HgCd5S4Te2 (P3m1)

HgCd5S4Te2 was modelled from MgCd5S4Te2 (P3m1; itself made from CdS by substitution) by replacing Mg by Hg.

r2SCAN: meta-GGA DFT (VASP), gave the structure
HSE06: hybrid DFT (VASP), relaxed for itself
PBEsol: plane-wave DFT (VASP), relaxed for itself

Computing times, on virtual CPUs of a shared Intel Xeon server
Method | k-points | One run
r2SCAN (VASP) | 7×7×1 | not given
r2SCAN (GPAW) | 7×7×1 | 6.7 min on 2 CPUs
PBEsol (VASP) | 7×7×1 | not given
SCAN (GPAW) | 7×7×1 | 4.9 min on 2 CPUs
PBEsol0 (VASP) | 4×4×1 | not given
HSE06 (VASP) | 4×4×1 | not given
One run is the wall time to compute the 12-atom cell from scratch, at fixed geometry with those k-points, plus any analysis of its bands, orbitals and charges, which differs between methods. Semilocal runs correct the energies, forces and stresses of HSE06 (VASP) for a coarse k-mesh, and a single run's time leaves them out.

Spin-orbit coupling is left out of the properties listed below, though the crystal holds Hg and Te. The formation energy's elemental references include the S8 molecule. The HSE06 k-mesh is coarse, which can put its gap about 0.1 eV off.

Band gap (eV): r2SCAN gives 0.08, HSE06 gives 0.49, PBEsol gives 0.00
Formation energy (eV/atom): r2SCAN gives −0.603, HSE06 gives −0.588, PBEsol gives −0.449
Volume per atom (Å³): r2SCAN gives 28.57, HSE06 gives 28.63, PBEsol gives 27.81
Bulk modulus (GPa): r2SCAN gives 52, PBEsol gives 52

The r2SCAN gap is so narrow that the bands may be crossed or inverted. The hybrid PBEsol0 in the program VASP disagrees on the band gap, giving 1.05 eV.

At 0 K, PBEsol finds no imaginary vibration at the zone centre.

data_HgCd5S4Te2
_symmetry_space_group_name_H-M 'P3m1'
_symmetry_Int_Tables_number 156
_cell_length_a 4.327
_cell_length_b 4.327
_cell_length_c 21.139
_cell_angle_alpha 90
_cell_angle_beta 90
_cell_angle_gamma 120
loop_
_atom_site_label
_atom_site_fract_x
_atom_site_fract_y
_atom_site_fract_z
Hg1 0.3333 0.6667 0.1908
S1 0.3333 0.6667 0.312
S2 0.3333 0.6667 0.6211
S3 0 0 0.4665
S4 0 0 0.7757
Cd1 0 0 0.0003
Cd2 0.3333 0.6667 0.5
Cd3 0 0 0.3452
Cd4 0.3333 0.6667 0.8097
Cd5 0 0 0.6546
Te1 0 0 0.1338
Te2 0.3333 0.6667 0.9443